Relaxed structures: NbCrP

In NbCrP, one Cr atom in 8 was replaced by Mn or Ni. All runs used one cell of 24 atoms, in which the atoms and the lattice relaxed.

Mn substituting for Cr in NbCrP (Pnma), 1 in 8, spin-polarized, relaxed in PBE:
24
Lattice="0 -7.0651 0 6.2658 -3.5326 0.0006 0.0007 3.5326 7.3685" pbc="T T T"
Cr 0.893 -6.188 0.436
Cr 0.893 -2.643 0.436
P 4.824 -6.183 0.971
P 4.824 -2.649 0.971
Nb 2.934 -7.948 1.271
Nb 2.942 -4.416 1.265
Nb 6.073 -7.948 2.42
Nb 6.072 -4.416 2.411
P 1.689 -6.177 2.719
P 1.689 -2.655 2.719
Cr 4.017 -6.166 3.25
Cr 4.017 -2.665 3.25
Mn 2.247 -4.416 4.124
Cr 2.24 -0.883 4.124
P 4.577 -0.883 4.64
P 4.577 -4.416 4.665
Nb 0.192 -2.65 4.953
Nb 0.192 0.884 4.953
Nb 3.332 -2.638 6.101
Nb 3.332 0.871 6.101
P 1.452 -4.416 6.39
P 1.44 -0.883 6.401
Cr 5.374 -4.416 6.934
Cr 5.377 -0.883 6.926

Ni substituting for Cr in NbCrP (Pnma), 1 in 8, spin-polarized, relaxed in PBE:
24
Lattice="0 -7.1019 0 6.2388 -3.551 0.003 0.0035 3.551 7.3286" pbc="T T T"
Cr 0.893 -6.24 0.433
Cr 0.893 -2.637 0.433
P 4.807 -6.221 0.964
P 4.807 -2.656 0.964
Nb 2.911 -7.99 1.257
Nb 2.944 -4.439 1.279
Nb 6.051 -7.99 2.402
Nb 6.032 -4.439 2.399
P 1.685 -6.209 2.721
P 1.685 -2.669 2.721
Cr 3.993 -6.211 3.239
Cr 3.993 -2.666 3.239
Ni 2.204 -4.439 4.114
Cr 2.244 -0.888 4.094
P 4.539 -4.439 4.635
P 4.587 -0.888 4.605
Nb 0.188 -2.637 4.924
Nb 0.188 0.862 4.924
Nb 3.33 -2.624 6.062
Nb 3.33 0.848 6.062
P 1.454 -4.439 6.34
P 1.439 -0.888 6.383
Cr 5.351 -4.439 6.895
Cr 5.358 -0.888 6.892
